Relaxed structures: Ba3MgAg2

In Ba3MgAg2, one Ag atom in 8 was replaced by Cu, Pt or Au. All runs used one cell of 24 atoms, in which the atoms and the lattice relaxed.

Ba3MgAg2 (P4/mmm), relaxed in r2SCAN:
{"group": "P4/mmm", "cell": {"a": 4.118, "c": 12.902}, "sites": [["Ag", "2h", 0.5, 0.5, 0.1603], ["Ba", "1a", 0, 0, 0], ["Ba", "2g", 0, 0, 0.3122], ["Mg", "1d", 0.5, 0.5, 0.5]]}

Ba3MgAg2 (P4/mmm), relaxed in PBEsol:
{"group": "P4/mmm", "cell": {"a": 4.038, "c": 12.584}, "sites": [["Ag", "2h", 0.5, 0.5, 0.1605], ["Ba", "1a", 0, 0, 0], ["Ba", "2g", 0, 0, 0.3112], ["Mg", "1d", 0.5, 0.5, 0.5]]}

Ba3MgAg2 (P4/mmm), relaxed in r2SCAN+SOC:
{"group": "P4/mmm", "cell": {"a": 4.118, "c": 12.894}, "sites": [["Ag", "2h", 0.5, 0.5, 0.1603], ["Ba", "1a", 0, 0, 0], ["Ba", "2g", 0, 0, 0.3122], ["Mg", "1d", 0.5, 0.5, 0.5]]}

Ba3MgAg2 (P4/mmm), relaxed in HSEsol:
{"group": "P4/mmm", "cell": {"a": 4.087, "c": 12.742}, "sites": [["Ag", "2h", 0.5, 0.5, 0.1612], ["Ba", "1a", 0, 0, 0], ["Ba", "2g", 0, 0, 0.3133], ["Mg", "1d", 0.5, 0.5, 0.5]]}

Ba3MgAg2 (P4/mmm), relaxed in HSE06:
{"group": "P4/mmm", "cell": {"a": 4.168, "c": 12.976}, "sites": [["Ag", "2h", 0.5, 0.5, 0.1622], ["Ba", "1a", 0, 0, 0], ["Ba", "2g", 0, 0, 0.3164], ["Mg", "1d", 0.5, 0.5, 0.5]]}

Cu substituting for Ag in Ba3MgAg2 (P4/mmm), 1 in 8, relaxed in r2SCAN:
{"group": "I4mm", "cell": {"a": 8.212, "c": 25.73}, "sites": [["Ag", "2a", 0, 0, 0.1693], ["Ag", "2a", 0, 0, 0.6712], ["Ag", "2a", 0, 0, 0.8301], ["Ag", "4b", 0, 0.5, 0.1704], ["Ag", "4b", 0, 0.5, 0.33], ["Ba", "8c", 0.2469, 0.2469, 0.405], ["Ba", "8c", 0.2473, 0.2473, 0.2509], ["Ba", "8c", 0.2499, 0.2499, 0.5939], ["Cu", "2a", 0, 0, 0.3311], ["Mg", "2a", 0, 0, 0.5], ["Mg", "2a", 0, 0, 0.9992], ["Mg", "4b", 0, 0.5, 0.4996]]}

Cu substituting for Ag in Ba3MgAg2 (P4/mmm), 1 in 8, relaxed in PBEsol:
{"group": "I4mm", "cell": {"a": 8.048, "c": 25.12}, "sites": [["Ag", "2a", 0, 0, 0.1691], ["Ag", "2a", 0, 0, 0.6712], ["Ag", "2a", 0, 0, 0.8303], ["Ag", "4b", 0, 0.5, 0.1703], ["Ag", "4b", 0, 0.5, 0.33], ["Ba", "8c", 0.2467, 0.2467, 0.4045], ["Ba", "8c", 0.2472, 0.2472, 0.2509], ["Ba", "8c", 0.2498, 0.2498, 0.5945], ["Cu", "2a", 0, 0, 0.3313], ["Mg", "2a", 0, 0, 0.5], ["Mg", "2a", 0, 0, 0.9989], ["Mg", "4b", 0, 0.5, 0.4995]]}

Cu substituting for Ag in Ba3MgAg2 (P4/mmm), 1 in 8, relaxed in r2SCAN+SOC:
{"group": "I4mm", "cell": {"a": 8.206, "c": 25.745}, "sites": [["Ag", "2a", 0, 0, 0.1693], ["Ag", "2a", 0, 0, 0.6712], ["Ag", "2a", 0, 0, 0.8301], ["Ag", "4b", 0, 0.5, 0.1704], ["Ag", "4b", 0, 0.5, 0.3299], ["Ba", "8c", 0.247, 0.247, 0.405], ["Ba", "8c", 0.2473, 0.2473, 0.2509], ["Ba", "8c", 0.2498, 0.2498, 0.594], ["Cu", "2a", 0, 0, 0.3311], ["Mg", "2a", 0, 0, 0.4999], ["Mg", "2a", 0, 0, 0.9991], ["Mg", "4b", 0, 0.5, 0.4996]]}

Cu substituting for Ag in Ba3MgAg2 (P4/mmm), 1 in 8, relaxed in HSEsol:
{"group": "I4mm", "cell": {"a": 8.148, "c": 25.446}, "sites": [["Ag", "2a", 0, 0, 0.169], ["Ag", "2a", 0, 0, 0.6705], ["Ag", "2a", 0, 0, 0.8308], ["Ag", "4b", 0, 0.5, 0.1699], ["Ag", "4b", 0, 0.5, 0.3304], ["Ba", "8c", 0.2474, 0.2474, 0.4057], ["Ba", "8c", 0.2481, 0.2481, 0.2507], ["Ba", "8c", 0.2499, 0.2499, 0.5935], ["Cu", "2a", 0, 0, 0.3312], ["Mg", "2a", 0, 0, 0.5001], ["Mg", "2a", 0, 0, 0.9991], ["Mg", "4b", 0, 0.5, 0.4996]]}

Cu substituting for Ag in Ba3MgAg2 (P4/mmm), 1 in 8, relaxed in HSE06:
{"group": "I4mm", "cell": {"a": 8.311, "c": 25.909}, "sites": [["Ag", "2a", 0, 0, 0.1686], ["Ag", "2a", 0, 0, 0.6698], ["Ag", "2a", 0, 0, 0.8312], ["Ag", "4b", 0, 0.5, 0.1694], ["Ag", "4b", 0, 0.5, 0.3309], ["Ba", "8c", 0.2476, 0.2476, 0.4073], ["Ba", "8c", 0.2482, 0.2482, 0.2507], ["Ba", "8c", 0.25, 0.25, 0.0919], ["Cu", "2a", 0, 0, 0.3316], ["Mg", "2a", 0, 0, 0.5001], ["Mg", "2a", 0, 0, 0.9992], ["Mg", "4b", 0, 0.5, 0.4996]]}

Pt substituting for Ag in Ba3MgAg2 (P4/mmm), 1 in 8, relaxed in r2SCAN:
{"group": "I4mm", "cell": {"a": 8.173, "c": 25.679}, "sites": [["Ag", "2a", 0, 0, 0.1677], ["Ag", "2a", 0, 0, 0.6729], ["Ag", "2a", 0, 0, 0.8301], ["Ag", "4b", 0, 0.5, 0.1718], ["Ag", "4b", 0, 0.5, 0.3299], ["Ba", "8c", 0.2416, 0.2416, 0.2526], ["Ba", "8c", 0.2419, 0.2419, 0.4033], ["Ba", "8c", 0.2497, 0.2497, 0.5942], ["Mg", "2a", 0, 0, 0.5019], ["Mg", "2a", 0, 0, 0.9979], ["Mg", "4b", 0, 0.5, 0.4985], ["Pt", "2a", 0, 0, 0.3287]]}

Pt substituting for Ag in Ba3MgAg2 (P4/mmm), 1 in 8, relaxed in PBEsol:
{"group": "I4mm", "cell": {"a": 8.022, "c": 25.044}, "sites": [["Ag", "2a", 0, 0, 0.1674], ["Ag", "2a", 0, 0, 0.6731], ["Ag", "2a", 0, 0, 0.83], ["Ag", "4b", 0, 0.5, 0.1714], ["Ag", "4b", 0, 0.5, 0.3298], ["Ba", "8c", 0.2416, 0.2416, 0.2524], ["Ba", "8c", 0.2418, 0.2418, 0.4028], ["Ba", "8c", 0.2494, 0.2494, 0.5948], ["Mg", "2a", 0, 0, 0.5017], ["Mg", "2a", 0, 0, 0.998], ["Mg", "4b", 0, 0.5, 0.4988], ["Pt", "2a", 0, 0, 0.3299]]}

Pt substituting for Ag in Ba3MgAg2 (P4/mmm), 1 in 8, relaxed in r2SCAN+SOC:
{"group": "I4mm", "cell": {"a": 8.172, "c": 25.651}, "sites": [["Ag", "2a", 0, 0, 0.1678], ["Ag", "2a", 0, 0, 0.6729], ["Ag", "2a", 0, 0, 0.8299], ["Ag", "4b", 0, 0.5, 0.1717], ["Ag", "4b", 0, 0.5, 0.3299], ["Ba", "8c", 0.2413, 0.2413, 0.2526], ["Ba", "8c", 0.2417, 0.2417, 0.4032], ["Ba", "8c", 0.2497, 0.2497, 0.5942], ["Mg", "2a", 0, 0, 0.5019], ["Mg", "2a", 0, 0, 0.998], ["Mg", "4b", 0, 0.5, 0.4987], ["Pt", "2a", 0, 0, 0.3288]]}

Pt substituting for Ag in Ba3MgAg2 (P4/mmm), 1 in 8, relaxed in HSEsol:
{"group": "I4mm", "cell": {"a": 8.108, "c": 25.318}, "sites": [["Ag", "2a", 0, 0, 0.1671], ["Ag", "2a", 0, 0, 0.6727], ["Ag", "2a", 0, 0, 0.8304], ["Ag", "4b", 0, 0.5, 0.1714], ["Ag", "4b", 0, 0.5, 0.3303], ["Ba", "8c", 0.2409, 0.2409, 0.2527], ["Ba", "8c", 0.2412, 0.2412, 0.4036], ["Ba", "8c", 0.2497, 0.2497, 0.5937], ["Mg", "2a", 0, 0, 0.5021], ["Mg", "2a", 0, 0, 0.9978], ["Mg", "4b", 0, 0.5, 0.4985], ["Pt", "2a", 0, 0, 0.3295]]}

Pt substituting for Ag in Ba3MgAg2 (P4/mmm), 1 in 8, relaxed in HSE06:
{"group": "I4mm", "cell": {"a": 8.264, "c": 25.751}, "sites": [["Ag", "2a", 0, 0, 0.1667], ["Ag", "2a", 0, 0, 0.6719], ["Ag", "2a", 0, 0, 0.8311], ["Ag", "4b", 0, 0.5, 0.1709], ["Ag", "4b", 0, 0.5, 0.331], ["Ba", "8c", 0.2407, 0.2407, 0.253], ["Ba", "8c", 0.241, 0.241, 0.405], ["Ba", "8c", 0.25, 0.25, 0.5921], ["Mg", "2a", 0, 0, 0.5022], ["Mg", "2a", 0, 0, 0.9977], ["Mg", "4b", 0, 0.5, 0.4984], ["Pt", "2a", 0, 0, 0.3298]]}

Au substituting for Ag in Ba3MgAg2 (P4/mmm), 1 in 8, relaxed in r2SCAN:
{"group": "I4mm", "cell": {"a": 8.214, "c": 25.769}, "sites": [["Ag", "2a", 0, 0, 0.1686], ["Ag", "2a", 0, 0, 0.6711], ["Ag", "2a", 0, 0, 0.83], ["Ag", "4b", 0, 0.5, 0.1705], ["Ag", "4b", 0, 0.5, 0.3301], ["Au", "2a", 0, 0, 0.33], ["Ba", "8c", 0.2468, 0.2468, 0.251], ["Ba", "8c", 0.2471, 0.2471, 0.4051], ["Ba", "8c", 0.2498, 0.2498, 0.594], ["Mg", "2a", 0, 0, 0.5007], ["Mg", "2a", 0, 0, 0.9994], ["Mg", "4b", 0, 0.5, 0.4996]]}

Au substituting for Ag in Ba3MgAg2 (P4/mmm), 1 in 8, relaxed in PBEsol:
{"group": "I4mm", "cell": {"a": 8.057, "c": 25.146}, "sites": [["Ag", "2a", 0, 0, 0.1684], ["Ag", "2a", 0, 0, 0.6712], ["Ag", "2a", 0, 0, 0.83], ["Ag", "4b", 0, 0.5, 0.1703], ["Ag", "4b", 0, 0.5, 0.3301], ["Au", "2a", 0, 0, 0.3306], ["Ba", "8c", 0.2467, 0.2467, 0.2509], ["Ba", "8c", 0.2471, 0.2471, 0.4046], ["Ba", "8c", 0.2497, 0.2497, 0.5945], ["Mg", "2a", 0, 0, 0.5004], ["Mg", "2a", 0, 0, 0.9994], ["Mg", "4b", 0, 0.5, 0.4996]]}

Au substituting for Ag in Ba3MgAg2 (P4/mmm), 1 in 8, relaxed in r2SCAN+SOC:
{"group": "I4mm", "cell": {"a": 8.211, "c": 25.735}, "sites": [["Ag", "2a", 0, 0, 0.1685], ["Ag", "2a", 0, 0, 0.6712], ["Ag", "2a", 0, 0, 0.8299], ["Ag", "4b", 0, 0.5, 0.1705], ["Ag", "4b", 0, 0.5, 0.33], ["Au", "2a", 0, 0, 0.3301], ["Ba", "8c", 0.2462, 0.2462, 0.2511], ["Ba", "8c", 0.2466, 0.2466, 0.4049], ["Ba", "8c", 0.2498, 0.2498, 0.594], ["Mg", "2a", 0, 0, 0.5007], ["Mg", "2a", 0, 0, 0.9993], ["Mg", "4b", 0, 0.5, 0.4995]]}

Au substituting for Ag in Ba3MgAg2 (P4/mmm), 1 in 8, relaxed in HSEsol:
{"group": "I4mm", "cell": {"a": 8.148, "c": 25.438}, "sites": [["Ag", "2a", 0, 0, 0.168], ["Ag", "2a", 0, 0, 0.6708], ["Ag", "2a", 0, 0, 0.8303], ["Ag", "4b", 0, 0.5, 0.1701], ["Ag", "4b", 0, 0.5, 0.3305], ["Au", "2a", 0, 0, 0.3307], ["Ba", "8c", 0.2463, 0.2463, 0.2511], ["Ba", "8c", 0.2467, 0.2467, 0.4055], ["Ba", "8c", 0.2498, 0.2498, 0.5934], ["Mg", "2a", 0, 0, 0.5005], ["Mg", "2a", 0, 0, 0.9994], ["Mg", "4b", 0, 0.5, 0.4995]]}

Au substituting for Ag in Ba3MgAg2 (P4/mmm), 1 in 8, relaxed in HSE06:
{"group": "I4mm", "cell": {"a": 8.309, "c": 25.889}, "sites": [["Ag", "2a", 0, 0, 0.1676], ["Ag", "2a", 0, 0, 0.6702], ["Ag", "2a", 0, 0, 0.831], ["Ag", "4b", 0, 0.5, 0.1696], ["Ag", "4b", 0, 0.5, 0.331], ["Au", "2a", 0, 0, 0.331], ["Ba", "8c", 0.2463, 0.2463, 0.2512], ["Ba", "8c", 0.2465, 0.2465, 0.4069], ["Ba", "8c", 0.25, 0.25, 0.5918], ["Mg", "2a", 0, 0, 0.5006], ["Mg", "2a", 0, 0, 0.9994], ["Mg", "4b", 0, 0.5, 0.4995]]}
